LaRuSnSi (P21/m)

LaRuSnSi was derived from LaRuGeSi (P21/m) by replacing Ge by Sn.

How was it computed?
Our DFT code relaxed the cell in r2SCAN, with our DFT code's soft PAW datasets, plane waves to 500 eV, Gaussian smearing of 0.1 eV. A copy was also relaxed with PBEsol (our DFT code) and the machine-learned potential MACE-MPA-0.

Computing times, on virtual CPUs of a shared AMD EPYC server
Method | k-points | One run
r2SCAN (our DFT code) | 8×9×5 | 1.8 min on 1 CPU
PBEsol (our DFT code) | 8×9×5 | 56 s on 1 CPU
SCAN (VASP) | 8×9×5 | not given
MACE-MPA-0 | n/a | under 1 s on 1 CPU
One run is the wall time to compute the 8-atom cell from scratch, at fixed geometry with those k-points, plus any analysis of its bands, orbitals and charges, which differs between methods.

The density of states is a broadened average over interpolated bands, and can be 20% or more from the value at the Fermi level itself.

Where are the atoms?
data_LaRuSnSi
_symmetry_space_group_name_H-M 'P21/m'
_symmetry_Int_Tables_number 11
_cell_length_a 4.558
_cell_length_b 4.382
_cell_length_c 8.935
_cell_angle_alpha 90
_cell_angle_beta 102.9
_cell_angle_gamma 90
loop_
_atom_site_label
_atom_site_fract_x
_atom_site_fract_y
_atom_site_fract_z
Si1 0.1755 0.25 0.5001
Sn1 0.5709 0.25 0.1051
Ru1 0.6256 0.25 0.4068
La1 0.1229 0.75 0.2256

What does the calculation predict?
Formation energy (eV/atom): r2SCAN gives −0.845, PBEsol gives −0.817, MACE-MPA-0 gives −0.764
Volume per atom (Å³): r2SCAN gives 21.74, PBEsol gives 21.19, MACE-MPA-0 gives 21.87
Bulk modulus (GPa): r2SCAN gives 107, PBEsol gives 110, MACE-MPA-0 gives 90
Density of states at E_F (states/eV per atom): r2SCAN gives 0.34, PBEsol gives 0.38
Shear modulus (GPa): r2SCAN gives 54, PBEsol gives 54, MACE-MPA-0 gives 39
Debye temperature from elasticity (K): r2SCAN gives 323, PBEsol gives 322, MACE-MPA-0 gives 274
Highest phonon at Γ (cm⁻¹): PBEsol gives 403, MACE-MPA-0 gives 367

It has no band gap in r2SCAN.

What is known of its stability?
At 0 K, PBEsol finds no imaginary vibration at the zone centre.